Relaxed structures: PtSb2

Films of PtSb2 with (11-20) faces were cut to different thicknesses. Each has the bulk's composition, and bare surfaces. The in-plane lattice was held at the bulk's, and all atoms relaxed.

PtSb2 (P-3m1), relaxed in PBEsol (VASP):
{"group": "P-3m1", "cell": {"a": 3.935, "c": 5.209}, "sites": [["Pt", "1b", 0, 0, 0.5], ["Sb", "2d", "1/3", "2/3", 0.2283]]}

The (11-20) surface of PtSb2 (P-3m1), 3.9 Å film, relaxed in PBEsol (VASP):
6
Lattice="5.207 0 0 0 6.8182 0 0 0 14.9649" pbc="T T F"
Sb 3.58 2.841 6.416
Sb 1.676 6.25 6.416
Pt 0.024 1.136 7.482
Pt 0.024 4.545 7.483
Sb 1.676 2.841 8.549
Sb 3.58 6.25 8.549

The (11-20) surface of PtSb2 (P-3m1), 5.9 Å film, relaxed in PBEsol (VASP):
9
Lattice="5.207 0 0 0 6.8182 0 0 0 16.9297" pbc="T T F"
Sb 4.146 3.524 6.254
Sb 1.109 5.567 6.254
Pt 0.024 1.136 6.681
Sb 1.502 2.34 8.465
Pt 0.024 4.545 8.465
Sb 3.754 6.751 8.465
Pt 0.024 1.136 10.248
Sb 4.146 3.524 10.675
Sb 1.109 5.567 10.675

The (11-20) surface of PtSb2 (P-3m1), 7.9 Å film, relaxed in PBEsol (VASP):
12
Lattice="5.207 0 0 0 6.8182 0 0 0 18.8946" pbc="T T F"
Pt 0.024 1.136 6.511
Sb 3.731 3.285 6.658
Sb 1.524 5.806 6.658
Sb 1.423 2.276 8.373
Sb 3.833 6.815 8.373
Pt 0.024 4.545 8.455
Pt 0.024 1.136 10.439
Sb 3.833 3.406 10.521
Sb 1.423 5.685 10.521
Sb 1.524 2.397 12.237
Sb 3.731 6.694 12.237
Pt 0.024 4.545 12.384

The (11-20) surface of PtSb2 (P-3m1), 9.8 Å film, relaxed in PBEsol (VASP):
15
Lattice="5.207 0 0 0 6.8182 0 0 0 20.8595" pbc="T T F"
Pt 0.024 1.136 6.65
Sb 3.674 3.228 6.658
Sb 1.581 5.863 6.658
Pt 0.024 4.545 8.365
Sb 1.462 2.318 8.469
Sb 3.793 6.773 8.469
Pt 0.024 1.136 10.43
Sb 3.865 3.487 10.43
Sb 1.39 5.604 10.43
Sb 1.462 2.318 12.391
Sb 3.793 6.773 12.391
Pt 0.024 4.545 12.495
Pt 0.024 1.136 14.209
Sb 3.674 3.228 14.201
Sb 1.581 5.863 14.201
